Computed properties of RuIr2Ni (C2/m)

This crystal was built from RuIr2Co (C2/m; itself made from RuIr by substitution) by replacing Co by Ni.

We optimised the atoms and lattice with plane-wave PBE in GPAW, keeping the symmetry. For comparison we relaxed it with the machine-learned potential PET-OMat-S.

Computing times, on virtual CPUs of a shared server
Method | k-points | One run
PBE (GPAW) | 14×14×8 | 4 min on 8 CPUs
PET-OMat-S | n/a | under 1 s on 1 CPU
One run is the wall time to compute the 4-atom cell from scratch, at fixed geometry with those k-points, plus any analysis of its bands, orbitals and charges, which differs between methods.

The density of states is a broadened average over interpolated bands, and can be 20% or more from the value at the Fermi level itself. The properties listed below are for a state with no moment on Ni. The Fermi velocity is from interpolated bands, which at times puts it 10 to 20% too low.

Monoclinic, C2/m (No. 12), with a = 8.843 Å, b = 2.692 Å, c = 4.616 Å, β = 100.2°
Ni 2b (0, 1/2, 0)
Ru 2c (0, 0, 1/2)
Ir 4i (0.250, 0, 0.248)

Property | Method and value
Formation energy (eV/atom) | PBE gives 0.021, PET-OMat-S gives 0.021
Volume per atom (Å³) | PBE gives 13.52, PET-OMat-S gives 13.55
Bulk modulus (GPa) | PET-OMat-S gives 287
Density of states at E_F (states/eV per atom) | PBE gives 1.26
Mean Fermi velocity (10⁵ m/s) | PBE gives 3.5

It has no band gap in PBE, and the states at the Fermi level are mainly Ir d, Ni d and Ru d.

At 0 K, PET-OMat-S finds no imaginary vibration in a supercell of 32 atoms. In PBE it is unstable against its elements.